Relaxed structures: RhCuAl2

One point defect at a time was put into RhCuAl2: Rh-on-Al antisite (next to 6 Cu and 2 Rh); Rh vacancy (site 3 of 3). The perfect cell has 24 atoms. Its lattice was held, and the atoms relaxed.

RhCuAl2 (Pmm2), relaxed in PBEsol (Quantum ESPRESSO):
{"group": "Pmm2", "cell": {"a": 2.969, "b": 5.96, "c": 8.829}, "sites": [["Al", "2g", 0, 0.2478, 0.6673], ["Al", "2g", 0, 0.2506, 0.9993], ["Al", "2g", 0, 0.2516, 0.3333], ["Cu", "1c", 0.5, 0, 0.4999], ["Cu", "1c", 0.5, 0, 0.8354], ["Cu", "1d", 0.5, 0.5, 0.8326], ["Rh", "1c", 0.5, 0, 0.1662], ["Rh", "1d", 0.5, 0.5, 0.1634], ["Rh", "1d", 0.5, 0.5, 0.5028]]}

A neutral Rh-on-Al antisite (next to 6 Cu and 2 Rh) in RhCuAl2 (Pmm2), 24-atom cell, relaxed in PBEsol (Quantum ESPRESSO):
24
Lattice="5.9371 0 0 2.9685 -5.9596 0 -2.9685 0 -8.8287" pbc="T T T"
Al 2.969 -4.417 -8.794
Al 0 -1.491 -8.823
Rh 1.483 -2.96 -7.413
Rh 4.454 -2.96 -7.413
Rh -1.485 -0.013 -7.345
Rh 1.485 -0.013 -7.345
Al 2.969 -4.476 -5.89
Al 5.937 -4.441 -5.911
Al 2.969 -1.539 -5.912
Al 0 -1.501 -5.773
Rh 1.514 -3.044 -4.42
Rh 4.423 -3.044 -4.42
Cu 1.589 -0.015 -4.445
Cu 4.348 -0.015 -4.445
Al 2.969 -4.678 -2.949
Al 5.937 -4.33 -2.932
Al 2.969 -1.494 -2.932
Rh 0 -1.331 -2.752
Cu 1.599 -3.055 -1.502
Cu 4.338 -3.055 -1.502
Cu 4.633 -5.855 -1.421
Cu 7.241 -5.855 -1.421
Al 5.937 -1.462 -0.182
Al 2.969 -4.512 -0.005

A neutral Rh vacancy (site 3 of 3) in RhCuAl2 (Pmm2), 24-atom cell, relaxed in PBEsol (Quantum ESPRESSO):
{"group": "Fmm2", "cell": {"a": 5.937, "b": 11.919, "c": 17.657}, "sites": [["Al", "16e", 0.2379, 0.1198, 0.7468], ["Al", "16e", 0.2408, 0.1223, 0.5863], ["Al", "16e", 0.2493, 0.1274, 0.9167], ["Cu", "4a", 0, 0, 0.0006], ["Cu", "4a", 0, 0, 0.3329], ["Cu", "4a", 0, 0, 0.4976], ["Cu", "4a", 0, 0, 0.8358], ["Cu", "8c", 0, 0.2481, 0.3298], ["Rh", "4a", 0, 0, 0.1666], ["Rh", "8c", 0, 0.2447, 0.1693], ["Rh", "8c", 0, 0.249, 0.5011]]}
